TiSTe (C2/m)

This crystal was derived from HfSTe (C2/m) by replacing Hf by Ti.

The geometry is from r2SCAN+rVV10 (our DFT code, 500 eV cutoff) under symmetry constraints. Single-point runs followed with PBEsol+SOC (VASP). Values from rVV10 (our DFT code) and vdW-DF2 (VASP) follow a separate relaxation.

Computing times, on virtual CPUs of a shared AMD EPYC server
Method | k-points | One run
r2SCAN+rVV10 (our DFT code) | 11×6×11 | 2.3 min on 1 CPU
r2SCAN+rVV10 (VASP) | 11×6×11 | not given
rVV10 (our DFT code) | 11×6×11 | 95 s on 1 CPU
PBEsol+SOC (VASP) | 11×6×11 | not given
vdW-DF2 (VASP) | 11×6×11 | not given
r2SCAN (our DFT code) | 11×6×11 | 1.7 min on 1 CPU
HSE06 (our DFT code) | 9×5×9 | 48 s on 8 CPUs
N12-SX (VASP) | 6×4×6 | not given
One run is the wall time to compute the 6-atom cell from scratch, at fixed geometry with those k-points, plus any analysis of its bands, orbitals and charges, which differs between methods.

The formation energy's elemental references include the S8 molecule. vdW-DF2 is the second nonlocal van der Waals functional, made for molecules. The density of states is a broadened average over interpolated bands, and can be 20% or more from the value at the Fermi level itself.

The crystal is monoclinic (C2/m). Its primitive cell in POSCAR format:
TiSTe
1.0
0 3.483 0
-0.1509 0 6.2201
6.7839 -1.7415 0.062
S Te Ti
2 2 2
Direct
0.4039 0.1682 0.8078
0.5961 0.8318 0.1922
0.1376 0.3367 0.2753
0.8624 0.6633 0.7247
0 0 0
0.5 0.5 0

Formation energy (eV/atom): r2SCAN+rVV10 gives −1.196, rVV10 gives −1.029, vdW-DF2 gives −1.057
Volume per atom (Å³): r2SCAN+rVV10 gives 24.50, rVV10 gives 24.82, vdW-DF2 gives 27.27
Density of states at E_F (states/eV per atom): r2SCAN+rVV10 gives 0.27, rVV10 gives 0.35, PBEsol+SOC gives 0.35, vdW-DF2 gives 0.37
Highest phonon at Γ (cm⁻¹): r2SCAN+rVV10 gives 364, rVV10 gives 340, vdW-DF2 gives 317

It has no band gap in r2SCAN+rVV10, and the states at the Fermi level are mainly Ti d. Local-orbital LDA in the program SIESTA disagrees on the volume per atom, giving 22.55 Å³.

At 0 K, r2SCAN+rVV10 finds no imaginary vibration at the zone centre, though rVV10 finds almost no stiffness against one strain.